Cu3Ag (P-6m2)

This crystal was derived from Au3Ag (P-6m2) by replacing Au by Cu.

Structure relaxed by r2SCAN in our DFT code. Relaxed separately: the hybrid HSE06 (our DFT code).

Computing times, on virtual CPUs of a shared AMD EPYC server
Method | k-points | One run
r2SCAN (our DFT code) | 15×15×4 | 40 s on 1 CPU
r2SCAN+rVV10 (VASP) | 15×15×4 | not given
TM (VASP) | 15×15×4 | not given
HSE06 (our DFT code) | 12×12×3 | 62 s on 2 CPUs
HISS (our DFT code) | 12×12×3 | 63 s on 2 CPUs
RPA@r2SCAN (VASP) | n/a | not given
One run is the wall time to compute the 4-atom cell from scratch, at fixed geometry with those k-points, plus any analysis of its bands, orbitals and charges, which differs between methods. The RPA's time for a cell covers about twenty starts of its program, on the primitive cell and several k-meshes, which count as one run.

The plasma energy is the unscreened one, from the bands' slopes on the Fermi surface, which was sampled on a fine grid of its own, and not on the k-mesh. It is not the plasmon's energy, which is shifted by transitions between bands. Among metals that have been measured, Drude fits to optical data mostly come within 10% of such values for simple and noble metals. They are up to about 40% lower for transition metals and their compounds, and lower still for strongly correlated ones. The mean over directions is a root mean square. The resistivity is only the part that phonons cause in a perfect, ordered crystal, by the Boltzmann equation with harmonic phonons and no thermal expansion. In tests, half of 74 compounds measured 1.1 to 2 times r2SCAN's value, or 1.2 to 2.1 times PBEsol's, in part from their defects. A quarter measured more, carbides often several times as much, and a few about a third less than was computed. The mean over directions is the inverse of the mean conductivity, and is near a polycrystal's value. HSE06 tends to make a metal's bands too wide and its moments too large, so a GGA is often nearer to measurement.

{"space_group": "P-6m2 (No. 187)", "abc_angstrom": [2.66, 2.66, 8.548], "angles": [90, 90, 120], "sites": [["Ag", "1e", 0.6667, 0.3333, 0], ["Cu", "1f", 0.6667, 0.3333, 0.5], ["Cu", "2g", 0, 0, 0.267]]}

Property | Method and value
Formation energy (eV/atom) | r2SCAN gives 0.125, HSE06 gives 0.095
Volume per atom (Å³) | r2SCAN gives 13.10, HSE06 gives 13.68
Resistivity from phonons at 300 K (mean over directions), in μΩ cm | r2SCAN gives 3.00
Drude plasma energy (mean over directions), in eV | r2SCAN gives 8.72

It has no band gap in r2SCAN. It has none in HSE06 or HISS either.

A sample of this composition has been made, with a cell that fits Fm-3m (Klement, 1962).

At 0 K, r2SCAN finds no imaginary vibration in a supercell of 128 atoms. In r2SCAN it is unstable against its elements. The RPA's numerical error is about 5 meV per atom in a crystal with a clear gap and 15 in one without, or at times three times that, so it doesn't resolve smaller differences. In RPA@r2SCAN (VASP), at the r2SCAN geometry, this crystal's formation energy from the elements is 0.083 eV/atom.